Crystal record: Ga3B2Bi5 (I-4m2)

This crystal was modelled from Ga3Al2Sb5 (I-4m2; itself made from GaSb by substitution) by replacing Sb by Bi, then replacing Al by B.

How was it computed?
Structure relaxed by r2SCAN in our DFT code. Relaxed separately: PBEsol (our DFT code) and the machine-learned potential PET-OMAD-S.

Computing times, on virtual CPUs of a shared AMD EPYC server
Method | k-points | One run
r2SCAN (our DFT code) | 7×7×7 | 1.9 min on 1 CPU
PBEsol (our DFT code) | 7×7×7 | 72 s on 1 CPU
r2SCAN+SOC (our DFT code) | 7×7×7 | 1.8 min on 4 CPUs
HSE06 (our DFT code) | 7×7×7 | 59 s on 16 CPUs
PET-OMAD-S | n/a | under 1 s on 1 CPU
One run is the wall time to compute the 10-atom cell from scratch, at fixed geometry with those k-points, plus any analysis of its bands, orbitals and charges, which differs between methods.

The density of states is a broadened average over interpolated bands, and can be 20% or more from the value at the Fermi level itself.

Where are the atoms?
data_Ga3B2Bi5
_symmetry_space_group_name_H-M 'I-4m2'
_symmetry_Int_Tables_number 119
_cell_length_a 4.228
_cell_length_b 4.228
_cell_length_c 30.586
_cell_angle_alpha 90
_cell_angle_beta 90
_cell_angle_gamma 90
loop_
_atom_site_label
_atom_site_fract_x
_atom_site_fract_y
_atom_site_fract_z
B1 0 0 0.4025
Ga1 0 0 0
Ga2 0 0 0.1954
Bi1 0 0.5 0.0547
Bi2 0.5 0 0.1402
Bi3 0 0.5 0.25

What does the calculation predict?
Formation energy (eV/atom): r2SCAN gives 0.405, PBEsol gives 0.457, PET-OMAD-S gives 0.440
Volume per atom (Å³): r2SCAN gives 27.34, PBEsol gives 26.93, PET-OMAD-S gives 26.83
Bulk modulus (GPa): PBEsol gives 53, PET-OMAD-S gives 52
Density of states at E_F (states/eV per atom): r2SCAN gives 0.11, PBEsol gives 0.15
Shear modulus (GPa): PBEsol gives 25, PET-OMAD-S gives 22
Debye temperature from elasticity (K): PBEsol gives 197, PET-OMAD-S gives 187

It has no band gap in r2SCAN. It has none in HSE06 either. VdW-DF2 in the program VASP disagrees on the volume per atom, giving 31.25 Å³.

What is known of its stability?
At 0 K, r2SCAN finds no imaginary vibration at the zone centre. In r2SCAN it is unstable against its elements.